Mo4S2Se3Te3 (Pm)

The starting structure is that of MoTe2 (P2_1/m), with 3/8 of the Te replaced by Se and 1/4 of the Te replaced by S in one ordered arrangement.

PBE+D3(BJ): plane-wave DFT (VASP), gave the structure

Computing times, on virtual CPUs of a shared server
Method | k-points | One run
PBE+D3(BJ) (VASP) | 5×9×2 | 3.1 min on 4 CPUs
One run is the wall time to compute the 12-atom cell from scratch, at fixed geometry with those k-points, plus any analysis of its bands, orbitals and charges, which differs between methods.

The density of states is a broadened average over interpolated bands, and can be 20% or more from the value at the Fermi level itself. The formation energy's elemental references include the S8 molecule.

Method | Formation energy (eV/atom) | Volume per atom (Å³) | Density of states within 0.4 eV of E_F (states/eV per atom)
PBE+D3(BJ) | −0.476 | 20.90 | 0.37

It has no band gap in PBE+D3(BJ).

The crystal is monoclinic (Pm). Its primitive cell in POSCAR format:
Mo4S2Se3Te3
1.0
5.9483 0 0
0 3.3039 0
-0.5352 0 12.7629
S Se Mo Te
2 3 4 3
Direct
0.5591 0 0.1018
0.095 0 0.3988
0.5905 0.5 0.3431
0.4603 0 0.634
0.9594 0.5 0.6009
0.3312 0.5 0.4957
0.7201 0 0.483
0.17 0 0.0208
0.7794 0.5 0.0082
0.3857 0.5 0.8841
0.0663 0.5 0.179
0.8833 0 0.8506